Bi2Sb2STeSe4 (Cm)

This crystal was modelled from Bi2Sb2STe5 (C2/m; itself made from Sb2Te3 by substitution) by replacing 80% of the Te by Se in an ordered pattern.

Method
The geometry is from PBE+D3(BJ) (Quantum ESPRESSO, 45 Ry cutoff) under symmetry constraints. Single-point runs followed with r2SCAN (GPAW).

Computing times, on virtual CPUs of a shared server
Method | k-points | One run
PBE+D3(BJ) (Quantum ESPRESSO) | 6×4×6 | 4.3 min on 8 CPUs
r2SCAN (GPAW) | 6×4×6 | not given
One run is the wall time to compute the 10-atom cell from scratch, at fixed geometry with those k-points, plus any analysis of its bands, orbitals and charges, which differs between methods.

Spin-orbit coupling is left out of the properties listed below, though the crystal holds Bi and Te. The formation energy's elemental references include the S8 molecule.

Structure
data_Bi2Sb2STeSe4
_symmetry_space_group_name_H-M 'Cm'
_symmetry_Int_Tables_number 8
_cell_length_a 19.274
_cell_length_b 4.094
_cell_length_c 7.093
_cell_angle_alpha 90
_cell_angle_beta 96.52
_cell_angle_gamma 90
loop_
_atom_site_label
_atom_site_fract_x
_atom_site_fract_y
_atom_site_fract_z
S1 0.4984 0 0.5003
Sb1 0.0917 0 0.6937
Sb2 0.9051 0 0.3081
Se1 0.8201 0 0.6003
Se2 0.673 0 0.8783
Se3 0.9974 0 0.9989
Se4 0.3244 0 0.1206
Te1 0.1909 0 0.4033
Bi1 0.4033 0 0.7967
Bi2 0.5957 0 0.1997

Properties
Property | Method and value
Band gap (eV) | r2SCAN gives 0.12
Formation energy (eV/atom) | PBE+D3(BJ) gives −0.315
Volume per atom (Å³) | PBE+D3(BJ) gives 27.80